Relaxed structures: AgCrSe2

In strained AgCrSe2, one Ag atom in 7 was replaced by Co or Pb. All runs used one cell of 28 atoms, in which the atoms and the lattice normal to the strained plane relaxed.

AgCrSe2 (R3m), under +1% of biaxial strain in the (0001) plane, spin-polarized, relaxed in PBE:
{"group": "R3m", "cell": {"a": 3.792, "c": 20.907}, "sites": [["Ag", "3a", 0, 0, 0.85], ["Cr", "3a", 0, 0, 0.9998], ["Se", "3a", 0, 0, 0.2665], ["Se", "3a", 0, 0, 0.728]]}

Co substituting for Ag in AgCrSe2 (R3m), under +1% of biaxial strain in the (0001) plane, 1 in 7, spin-polarized, relaxed in PBE:
{"group": "R3", "cell": {"a": 10.034, "c": 20.59}, "sites": [["Ag", "9b", 0.0441, 0.2049, 0.6576], ["Ag", "9b", 0.1366, 0.7139, 0.993], ["Co", "3a", 0, 0, 0.0098], ["Cr", "3a", 0, 0, 0.1395], ["Cr", "9b", 0.0502, 0.2361, 0.813], ["Cr", "9b", 0.145, 0.7176, 0.1396], ["Se", "3a", 0, 0, 0.4053], ["Se", "3a", 0, 0, 0.8839], ["Se", "9b", 0.039, 0.2314, 0.069], ["Se", "9b", 0.0479, 0.2359, 0.5354], ["Se", "9b", 0.142, 0.7084, 0.87], ["Se", "9b", 0.1473, 0.7151, 0.4127]]}

Pb substituting for Ag in AgCrSe2 (R3m), under +1% of biaxial strain in the (0001) plane, 1 in 7, spin-polarized, relaxed in PBE:
{"group": "R3", "cell": {"a": 10.034, "c": 21.55}, "sites": [["Ag", "9b", 0.0862, 0.3943, 0.3211], ["Ag", "9b", 0.1763, 0.7031, 0.9897], ["Cr", "3a", 0, 0, 0.147], ["Cr", "9b", 0.0433, 0.238, 0.8057], ["Cr", "9b", 0.1381, 0.7095, 0.1471], ["Pb", "3a", 0, 0, 0.9935], ["Se", "3a", 0, 0, 0.4195], ["Se", "3a", 0, 0, 0.8592], ["Se", "9b", 0.0438, 0.2411, 0.5397], ["Se", "9b", 0.0571, 0.2474, 0.0791], ["Se", "9b", 0.1362, 0.7145, 0.4098], ["Se", "9b", 0.1455, 0.7213, 0.8712]]}
